Relaxed structures: TaNbTiN3

The amount of Bi in TaNbTiN3 was varied, by putting it in place of one Ti atom (site 2 of 2) in cells of 36 and 24 atoms. In each cell the atoms and the lattice relaxed.

TaNbTiN3 (P-6m2), relaxed in rSCAN (VASP):
{"group": "P-6m2", "cell": {"a": 2.96, "c": 16.36}, "sites": [["N", "2g", 0, 0, 0.0803], ["N", "2g", 0, 0, 0.2521], ["N", "2g", 0, 0, 0.4189], ["Nb", "2i", "2/3", "1/3", 0.164], ["Ta", "2h", "1/3", "2/3", 0.337], ["Ti", "1c", "1/3", "2/3", 0], ["Ti", "1f", "2/3", "1/3", 0.5]]}

Bi substituting for Ti (site 2 of 2) in TaNbTiN3 (P-6m2), 16.7% Bi, relaxed in PBE (VASP):
{"group": "P-62m", "cell": {"a": 5.189, "c": 16.588}, "sites": [["Bi", "1b", 0, 0, 0.5], ["N", "6i", 0, 0.3328, 0.0795], ["N", "6i", 0, 0.3359, 0.2447], ["N", "6i", 0, 0.3594, 0.4086], ["Nb", "2e", 0, 0, 0.1602], ["Nb", "4h", "1/3", "2/3", 0.1601], ["Ta", "6i", 0, 0.6696, 0.3287], ["Ti", "2d", "1/3", "2/3", 0.5], ["Ti", "3f", 0, 0.666, 0]]}

Bi substituting for Ti (site 2 of 2) in TaNbTiN3 (P-6m2), 16.7% Bi, relaxed in rSCAN (VASP):
{"group": "P-62m", "cell": {"a": 5.173, "c": 16.607}, "sites": [["Bi", "1b", 0, 0, 0.5], ["N", "6i", 0, 0.3328, 0.0787], ["N", "6i", 0, 0.3358, 0.2466], ["N", "6i", 0, 0.3593, 0.4095], ["Nb", "2e", 0, 0, 0.1608], ["Nb", "4h", "1/3", "2/3", 0.1607], ["Ta", "6i", 0, 0.6693, 0.3298], ["Ti", "2d", "1/3", "2/3", 0.5], ["Ti", "3f", 0, 0.6658, 0]]}

Bi substituting for Ti (site 2 of 2) in TaNbTiN3 (P-6m2), 25% Bi, relaxed in PBE (VASP):
{"group": "Amm2", "cell": {"a": 34.37, "b": 3.005, "c": 5.204}, "sites": [["Bi", "2b", 0.5, 0, 0.9917], ["N", "4c", 0.0386, 0, 0.9938], ["N", "4c", 0.1178, 0, 0.9938], ["N", "4c", 0.1978, 0, 0.9938], ["N", "4c", 0.2745, 0, 0.9938], ["N", "4c", 0.3527, 0, 0.9938], ["N", "4c", 0.4286, 0, 0.9938], ["Nb", "4c", 0.1589, 0, 0.6605], ["Nb", "4c", 0.3134, 0, 0.6605], ["Ta", "4c", 0.0774, 0, 0.3272], ["Ta", "4c", 0.3947, 0, 0.3272], ["Ti", "2a", 0, 0, 0.6604], ["Ti", "4c", 0.2363, 0, 0.3272]]}
